Relaxed structures: Si2CGe

Biaxial strain was applied to Si2CGe in the (001) plane. Positive strain is tensile. Indices refer to the conventional cell of the ordered crystal (Pmn21). The atoms and the rest of the lattice relaxed, so that the only stress is the imposed one.

Si2CGe (Pmn21), relaxed in PBEsol (GPAW):
{"group": "Pmn2_1", "cell": {"a": 3.299, "b": 6.399, "c": 5.578}, "sites": [["C", "2a", 0, 0.0568, 0.1191], ["Ge", "2a", 0, 0.4012, 0.6248], ["Si", "2a", 0, 0.0522, 0.4699], ["Si", "2a", 0, 0.3479, 0.0362]]}

Si2CGe (Pmn21), -0.75% biaxial strain in the (001) plane, relaxed in PBEsol (GPAW):
{"group": "Pmn2_1", "cell": {"a": 3.274, "b": 6.351, "c": 5.594}, "sites": [["C", "2a", 0, 0.0564, 0.12], ["Ge", "2a", 0, 0.4005, 0.6255], ["Si", "2a", 0, 0.0518, 0.4694], ["Si", "2a", 0, 0.3478, 0.0351]]}

Si2CGe (Pmn21), +0.75% biaxial strain in the (001) plane, relaxed in PBEsol (GPAW):
{"group": "Pmn2_1", "cell": {"a": 3.323, "b": 6.447, "c": 5.562}, "sites": [["C", "2a", 0, 0.0573, 0.1183], ["Ge", "2a", 0, 0.4017, 0.6241], ["Si", "2a", 0, 0.0524, 0.4702], ["Si", "2a", 0, 0.3481, 0.0374]]}

Si2CGe (Pmn21), +1.5% biaxial strain in the (001) plane, relaxed in PBEsol (GPAW):
{"group": "Pmn2_1", "cell": {"a": 3.348, "b": 6.495, "c": 5.547}, "sites": [["C", "2a", 0, 0.0579, 0.1176], ["Ge", "2a", 0, 0.4022, 0.6234], ["Si", "2a", 0, 0.0526, 0.4705], ["Si", "2a", 0, 0.3482, 0.0385]]}

Si2CGe (Pmn21), +1.5% biaxial strain in the (001) plane, other dimensions held, relaxed in PBEsol (GPAW):
{"group": "Pmn2_1", "cell": {"a": 3.348, "b": 6.495, "c": 5.578}, "sites": [["C", "2a", 0, 0.0582, 0.1179], ["Ge", "2a", 0, 0.4022, 0.6241], ["Si", "2a", 0, 0.0526, 0.4704], ["Si", "2a", 0, 0.3485, 0.0376]]}
